Computed properties of ScLa2AlO6 (R3)

ScLa2AlO6 was modelled from ScIn2AlO6 (R3; itself made from In2O3 by substitution) by replacing In by La.

PBE: plane-wave DFT (our DFT code), gave the structure
HSE03: hybrid DFT (VASP), at the PBE geometry
SevenNet-l3i5: machine-learned potential, relaxed for itself
r2SCAN: meta-GGA DFT (our DFT code), relaxed for itself

Computing times, on virtual CPUs of a shared Intel Xeon (Granite Rapids) server
Method | k-points | One run
PBE (our DFT code) | 6×6×6 | 74 s on 1 CPU
r2SCAN (our DFT code) | 6×6×6 | 54 s on 1 CPU
HSE03 (VASP) | 3×3×3 | not given
SevenNet-l3i5 | n/a | 1 s on 1 CPU
One run is the wall time to compute the 10-atom cell from scratch, at fixed geometry with those k-points, plus any analysis of its bands, orbitals and charges, which differs between methods.

An atom moved by 0.9 Å as the cell relaxed, so its bonds may not be those that it was built with. The HSE03 k-mesh misses a band edge, which was reached by a step of 0.13 eV along the PBE bands.

Band gap (eV): PBE gives 3.98, HSE03 gives 5.19, r2SCAN gives 4.42
Formation energy (eV/atom): PBE gives −3.155, SevenNet-l3i5 gives −3.188, r2SCAN gives −3.446
Volume per atom (Å³): PBE gives 13.65, SevenNet-l3i5 gives 13.62, r2SCAN gives 13.36
Bulk modulus (GPa): PBE gives 122, SevenNet-l3i5 gives 112
Harmonic-mean electron mass (m_e): PBE gives 1.045, r2SCAN gives 1.061
Harmonic-mean hole mass (m_e): PBE gives 1.96, r2SCAN gives 1.89
Shear modulus (GPa): PBE gives 48, SevenNet-l3i5 gives 47

In PBE the gap is indirect; the valence edge is mainly O p.

At 0 K, PBE finds no imaginary vibration at the zone centre.

The crystal is trigonal, R3 (No. 146, hexagonal axes), with a = 5.823 Å, c = 13.940 Å. Its sites are O 9b (0.3910, 0.2988, 0.0725), 9b (0.0450, 0.3948, 0.2346); Al 3a (0, 0, 0.6482); Sc 3a (0, 0, 0.8536); La 3a (0, 0, 0.4193), 3a (0, 0, 0.1576). La has 6 O at 2.34 to 2.64 Å; Sc has 6 O at 2.15 to 2.20 Å; Al has 6 O at 1.98 Å.